Hexagonal SrRh3Co3As4 from first principles

The starting structure is that of SrRh6As4 (P-6m2), with the Rh on one of its sites replaced by Co.

Method
VASP relaxed the atoms and the lattice in PBE, with PBE PAW potentials (Co, As, Sr_sv, Rh_pv), a 520 eV cutoff, Gaussian smearing of 0.1 eV and 4×4×7 k-points along the computed cell's own vectors. The spins are collinear and spin–orbit coupling is left out, so no moment has an orbital part. An atom's moment is the part within a sphere round it, so the atoms' moments needn't add up to the cell's. In a test, a search of spin orders like the one below ended with antiparallel spins for three in four known antiferromagnets, and with parallel ones for seven in eight ferromagnets.

Computing times, on virtual CPUs of a shared server
Method | k-points | Work | Runs | Total CPU time
PBE (VASP) | 4×4×7 | 1 cell of 11 atoms, relaxed | 7 | 7 h
A total includes any relaxation, mostly from another method's geometry, and further runs for band edges, spin states, other properties or references, whose cells and meshes can differ.

The PBE formation energy is against the pure elements, each relaxed by the same method, and has no fitted corrections. In a test on known compounds, such values lay typically 0.05 eV per atom from measured enthalpies, and over 0.18 in one case of ten. It doesn't show whether the crystal is stable against other compounds.

Structure
The crystal is hexagonal (P-6m2). Its 11-atom cell in extended XYZ format, in Å:
11
Lattice="7.2098 0 0 -3.6049 6.2439 0 0 0 3.7011" pbc="T T T"
Co 3.605 0.516 0
Co 4.961 2.864 0
Co 2.249 2.864 0
As 3.605 3.793 1.851
As 2.122 1.225 1.851
As 0 4.163 0
As 5.087 1.225 1.851
Sr 0 0 0
Rh -1.419 4.982 1.851
Rh 0 2.524 1.851
Rh 1.419 4.982 1.851

Spin moments in μB, in the same order of atoms:
PBE: 0.27 0.27 0.27 −0.01 −0.01 −0.01 −0.01 0.00 0.00 0.00 0.00

Results
Property | Method and value
Net spin moment of the 11-atom cell | PBE gives 0.75 μB
Formation energy | PBE gives −0.431 eV/atom
Volume | PBE gives 15.15 Å³ per atom

In PBE the state given has parallel spins, and no gap or one of under 0.1 eV. Its spins started with sizes of 2.5 μB on Co. The crystal was first relaxed from a start with parallel spins, and two other patterns of signs were then tried at that geometry. The first state is the one given. The nearest other had antiparallel spins that cancel, and lay 1 meV per atom of Co above it. So small a difference leaves the true order open. The relaxation kept the symmetry of the atoms and their starting spins. Any distortions of under 0.02 Å were then averaged out.